Relaxed structures: BaSr2FeO5

Films of BaSr2FeO5 with (010) faces were cut to different thicknesses. Each has the bulk's composition, and bare surfaces. Indices refer to the conventional cell of the ordered crystal (Immm). The in-plane lattice was held at the bulk's, and all atoms relaxed.

BaSr2FeO5 (Immm), spin-polarized, relaxed in PBEsol (doubtful):
{"group": "Immm", "cell": {"a": 3.803, "b": 5.835, "c": 11.452}, "sites": [["Ba", "2a", 0, 0, 0], ["Fe", "2c", 0, 0, 0.5], ["O", "2d", 0, 0.5, 0], ["O", "8l", 0, 0.2297, 0.3779], ["Sr", "4j", 0, 0.5, 0.2109]]}

The (010) surface of BaSr2FeO5 (Immm), 5.8 Å film, spin-polarized, relaxed in r2SCAN:
18
Lattice="11.6602 0 0 0 3.8428 0 0 0 18.5972" pbc="T T F"
O 1.636 1.921 6.435
O 10.024 1.921 6.435
Fe 0 1.921 7.019
O 0 0 7.524
Sr 2.395 0 7.746
Sr 9.265 0 7.746
Ba 5.83 1.921 8.413
O 4.285 0 9.188
O 7.375 0 9.188
O 1.545 1.921 9.41
O 10.115 1.921 9.41
Ba 0 0 10.185
Sr 3.435 1.921 10.851
Sr 8.225 1.921 10.851
O 5.83 1.921 11.073
Fe 5.83 0 11.578
O 4.194 0 12.162
O 7.466 0 12.162

The (010) surface of BaSr2FeO5 (Immm), 5.8 Å film, spin-polarized, relaxed in PBEsol:
18
Lattice="11.4519 0 0 0 3.803 0 0 0 18.5972" pbc="T T F"
O 1.631 1.901 6.433
O 9.821 1.901 6.433
Fe 0 1.901 7.035
O 0 0 7.526
Sr 2.374 0 7.732
Sr 9.078 0 7.732
Ba 5.726 1.901 8.454
O 4.206 0 9.226
O 7.246 0 9.226
O 1.52 1.901 9.371
O 9.932 1.901 9.371
Ba 0 0 10.143
Sr 3.352 1.901 10.866
Sr 8.1 1.901 10.866
O 5.726 1.901 11.072
Fe 5.726 0 11.562
O 4.095 0 12.164
O 7.357 0 12.164

The (010) surface of BaSr2FeO5 (Immm), 8.8 Å film, spin-polarized, relaxed in r2SCAN:
27
Lattice="11.6602 0 0 0 3.8428 0 0 0 21.5146" pbc="T T F"
O 1.335 1.921 6.61
O 10.325 1.921 6.61
Sr 2.289 0 7.645
Sr 9.371 0 7.645
Fe 0 1.921 7.784
O 0 0 8.008
Ba 5.83 1.921 8.214
O 4.348 0 9.189
O 7.312 0 9.189
O 1.447 1.921 9.186
O 10.213 1.921 9.186
Ba 0 0 10.757
Fe 5.83 0 10.757
Sr 3.23 1.921 10.757
O 5.83 1.921 10.757
Sr 8.431 1.921 10.757
O 4.348 0 12.326
O 7.312 0 12.326
O 1.447 1.921 12.329
O 10.213 1.921 12.329
Ba 5.83 1.921 13.3
O 0 0 13.507
Fe 0 1.921 13.731
Sr 2.289 0 13.87
Sr 9.371 0 13.87
O 1.335 1.921 14.905
O 10.325 1.921 14.905

The (010) surface of BaSr2FeO5 (Immm), 8.8 Å film, spin-polarized, relaxed in PBEsol:
27
Lattice="11.4519 0 0 0 3.803 0 0 0 21.5146" pbc="T T F"
O 1.33 1.901 6.623
O 10.121 1.901 6.623
Sr 2.269 0 7.663
Sr 9.183 0 7.663
Fe 0 1.901 7.799
O 0 0 8.032
Ba 5.726 1.901 8.243
O 4.269 0 9.203
O 7.183 0 9.203
O 1.429 1.901 9.194
O 10.023 1.901 9.194
Ba 0 0 10.757
Fe 5.726 0 10.757
Sr 3.182 1.901 10.757
O 5.726 1.901 10.757
Sr 8.27 1.901 10.757
O 4.269 0 12.311
O 7.183 0 12.311
O 1.429 1.901 12.321
O 10.023 1.901 12.321
Ba 5.726 1.901 13.272
O 0 0 13.483
Fe 0 1.901 13.716
Sr 2.269 0 13.852
Sr 9.183 0 13.852
O 1.33 1.901 14.892
O 10.121 1.901 14.892

The (010) surface of BaSr2FeO5 (Immm), 11.7 Å film, spin-polarized, relaxed in r2SCAN:
36
Lattice="11.6602 0 0 0 3.8428 0 0 0 24.432" pbc="T T F"
O 1.332 1.921 6.611
O 10.328 1.921 6.611
Sr 2.303 0 7.607
Sr 9.357 0 7.607
Fe 0 1.921 7.784
O 0 0 8.006
Ba 5.83 1.921 8.12
O 4.342 0 9.044
O 7.318 0 9.044
O 1.409 1.921 9.206
O 10.251 1.921 9.206
Ba 0 0 10.659
Sr 3.313 1.921 10.672
O 5.83 1.921 10.662
Sr 8.347 1.921 10.672
Fe 5.83 0 10.834
O 4.309 0 12.009
O 7.352 0 12.009
O 1.522 1.921 12.423
O 10.139 1.921 12.423
Fe 0 1.921 13.598
O 0 0 13.77
Sr 2.517 0 13.76
Sr 9.144 0 13.76
Ba 5.83 1.921 13.773
O 4.421 0 15.226
O 7.239 0 15.226
O 1.488 1.921 15.388
O 10.172 1.921 15.388
Ba 0 0 16.312
O 5.83 1.921 16.426
Fe 5.83 0 16.648
Sr 3.527 1.921 16.825
Sr 8.133 1.921 16.825
O 4.498 0 17.821
O 7.162 0 17.821

The (010) surface of BaSr2FeO5 (Immm), 11.7 Å film, spin-polarized, relaxed in PBEsol:
36
Lattice="11.4519 0 0 0 3.803 0 0 0 24.432" pbc="T T F"
O 1.325 1.901 6.615
O 10.127 1.901 6.615
Sr 2.281 0 7.622
Sr 9.171 0 7.622
Fe 0 1.901 7.788
O 0 0 8.022
Ba 5.726 1.901 8.166
O 4.258 0 9.071
O 7.194 0 9.071
O 1.391 1.901 9.205
O 10.061 1.901 9.205
Ba 0 0 10.649
Sr 3.253 1.901 10.683
O 5.726 1.901 10.691
Sr 8.198 1.901 10.683
Fe 5.726 0 10.857
O 4.218 0 12.029
O 7.234 0 12.029
O 1.508 1.901 12.403
O 9.943 1.901 12.403
Fe 0 1.901 13.575
O 0 0 13.741
Sr 2.472 0 13.749
Sr 8.979 0 13.749
Ba 5.726 1.901 13.783
O 4.335 0 15.227
O 7.117 0 15.227
O 1.468 1.901 15.361
O 9.984 1.901 15.361
Ba 0 0 16.266
O 5.726 1.901 16.41
Fe 5.726 0 16.644
Sr 3.445 1.901 16.81
Sr 8.007 1.901 16.81
O 4.401 0 17.817
O 7.051 0 17.817
